Crystal record: LuYIn6 (P4/mmm)

The starting structure is that of LuIn3 (Pm-3m), with 1/2 of the Lu replaced by Y in one ordered arrangement.

The geometry is from r2SCAN (VASP, 500 eV cutoff) under symmetry constraints. Values from PBEsol (VASP) and the machine-learned potential PET-OMAD-S follow a separate relaxation.

Computing times, on virtual CPUs of a shared Intel Xeon server
Method | k-points | One run
r2SCAN (VASP) | 9×9×4 | not given
r2SCAN (GPAW) | 9×9×4 | 4.4 min on 8 CPUs
PBEsol (VASP) | 9×9×4 | not given
LAK (VASP) | 9×9×4 | not given
PET-OMAD-S | n/a | under 1 s on 1 CPU
One run is the wall time to compute the 8-atom cell from scratch, at fixed geometry with those k-points, plus any analysis of its bands, orbitals and charges, which differs between methods.

The density of states is a broadened average over interpolated bands, and can be 20% or more from the value at the Fermi level itself.

Property | Method and value
Formation energy (eV/atom) | r2SCAN gives −0.484, PBEsol gives −0.438, PET-OMAD-S gives −0.428
Volume per atom (Å³) | r2SCAN gives 24.22, PBEsol gives 23.48, PET-OMAD-S gives 23.49
Bulk modulus (GPa) | PET-OMAD-S gives 61
Density of states at E_F (states/eV per atom) | r2SCAN gives 0.38, PBEsol gives 0.40

It has no band gap in r2SCAN. With 11×11×6 k-points in place of 9×9×4, r2SCAN gives a density of states at E_F of 0.43 states/eV per atom.

At 0 K, PET-OMAD-S finds no imaginary vibration in a supercell of 32 atoms.

The crystal is tetragonal (P4/mmm). Its primitive cell in fractional coordinates:
a, b, c = 4.593, 4.593, 9.184 Å; α, β, γ = 90°, 90°, 90°
Y 0 0 0.5
In 0.5 0 0.2467
In 0 0.5 0.2467
In 0.5 0.5 0
In 0.5 0 0.7533
In 0 0.5 0.7533
In 0.5 0.5 0.5
Lu 0 0 0